Trigonal Al4BNAs4 from first principles

This crystal was built from Ga4BNP4 (R3m; itself made from GaP by substitution) by replacing Ga by Al, then replacing P by As.

Method
The geometry is from r2SCAN (our DFT code, 500 eV cutoff) under symmetry constraints. Values from the hybrid HSE06 (our DFT code), PBEsol (our DFT code) and r2SCAN+SOC (our DFT code) follow a separate relaxation.

Computing times, on virtual CPUs of a shared AMD EPYC server
Method | k-points | One run
r2SCAN (our DFT code) | 11×11×11 | 2.5 min on 2 CPUs
r2SCAN (VASP) | 11×11×11 | not given
PBEsol (our DFT code) | 11×11×11 | 2.8 min on 1 CPU
mBEEF (VASP) | 11×11×11 | not given
r2SCAN+SOC (our DFT code) | 11×11×11 | 2.7 min on 4 CPUs
B3PW91 (VASP) | 4×4×4 | not given
HSE06 (our DFT code) | 10×10×10 | 82 s on 16 CPUs
One run is the wall time to compute the 10-atom cell from scratch, at fixed geometry with those k-points, plus any analysis of its bands, orbitals and charges, which differs between methods. Semilocal runs correct the energies, forces and stresses of B3PW91 (VASP) for a coarse k-mesh, and a single run's time leaves them out.

A machine-learned potential finds that this structure, once disturbed, distorts and gains at least 40 meV per atom.

Properties
Property | r2SCAN | HSE06 | PBEsol | r2SCAN+SOC
Band gap (eV) | 0.17 | 0.40 | 0.00 | 0.07
Formation energy (eV/atom) | −0.376 | −0.343 | −0.238 | −0.376
Volume per atom (Å³) | 18.32 | 18.26 | 18.21 | 18.32
Harmonic-mean electron mass (m_e) | n/a | 0.150 | n/a | n/a
Harmonic-mean hole mass (m_e) | n/a | 0.25 | n/a | n/a

The r2SCAN gap is so narrow that the bands may be crossed or inverted. The hybrid B3PW91 in the program VASP disagrees on the band gap, giving 0.87 eV.

Stability
At 0 K, the machine-learned potential PET-OMat-S finds no imaginary vibration in a supercell of 40 atoms.

Structure
data_Al4BNAs4
_symmetry_space_group_name_H-M 'R3m'
_symmetry_Int_Tables_number 160
_cell_length_a 3.71
_cell_length_b 3.71
_cell_length_c 46.1
_cell_angle_alpha 90
_cell_angle_beta 90
_cell_angle_gamma 120
loop_
_atom_site_label
_atom_site_fract_x
_atom_site_fract_y
_atom_site_fract_z
B1 0 0 0.9964
N1 0 0 0.252
As1 0 0 0.0415
As2 0 0 0.4487
As3 0 0 0.8559
As4 0 0 0.649
Al1 0 0 0.3961
Al2 0 0 0.8034
Al3 0 0 0.2111
Al4 0 0 0.5958

B has 4 As at 2.08 to 2.24 Å.